Crystal record: FeNiGa2 (P4/mmm)

The starting structure is a calculated one from the Alexandria database (agm001204998).

r2SCAN: meta-GGA DFT (VASP), gave the structure
HSE06: hybrid DFT (VASP), relaxed for itself
PBEsol: plane-wave DFT (VASP), relaxed for itself
PET-OMat-S: machine-learned potential, relaxed for itself

Computing times, on virtual CPUs of a shared AMD EPYC server
Method | k-points | One run
r2SCAN (VASP) | 10×10×13 | not given
r2SCAN (GPAW) | 10×10×13 | 2 min on 6 CPUs
PBEsol (VASP) | 10×10×13 | not given
SCAN (VASP) | 10×10×13 | not given
HSE06 (VASP) | 8×8×10 | not given
PET-OMat-S | n/a | under 1 s on 1 CPU
One run is the wall time to compute the 4-atom cell from scratch, at fixed geometry with those k-points, plus any analysis of its bands, orbitals and charges, which differs between methods. HSE06 (VASP) takes its exact exchange from every second k-point along each axis.

The properties listed below are for a state with no moment on Fe or Ni. The Fermi velocity is from interpolated bands, which at times puts it 10 to 20% too low. HSE06 tends to make a metal's bands too wide and its moments too large, so a GGA is often nearer to measurement. The density of states is a broadened average over interpolated bands, and can be 20% or more from the value at the Fermi level itself. The k-mesh alone can make changes of about 3% in the density of states, so its trend here is hardly resolved.

data_FeNiGa2
_symmetry_space_group_name_H-M 'P4/mmm'
_symmetry_Int_Tables_number 123
_cell_length_a 4
_cell_length_b 4
_cell_length_c 2.929
_cell_angle_alpha 90
_cell_angle_beta 90
_cell_angle_gamma 90
loop_
_atom_site_label
_atom_site_fract_x
_atom_site_fract_y
_atom_site_fract_z
Fe1 0 0 0
Ni1 0.5 0.5 0
Ga1 0 0.5 0.5

Property | r2SCAN | HSE06 | PBEsol | PET-OMat-S
Formation energy (eV/atom) | −0.141 | −0.009 | −0.316 | −0.231
Volume per atom (Å³) | 11.71 | 11.74 | 11.66 | 12.18
Bulk modulus (GPa) | n/a | n/a | 193 | 168
Density of states at E_F (states/eV per atom) | 0.44 | 0.14 | 0.52 | n/a
Shear modulus (GPa) | n/a | n/a | 80 | 63
Debye temperature from elasticity (K) | n/a | n/a | 437 | 392
Highest phonon at Γ (cm⁻¹) | n/a | n/a | 292 | 273
Mean Fermi velocity (10⁵ m/s) | 3.5 | n/a | 3.3 | n/a

It has no band gap in r2SCAN, and the states at the Fermi level are mainly Fe d and Ni d. It has none in HSE06 either.

At 0 K, PBEsol finds no imaginary vibration at the zone centre.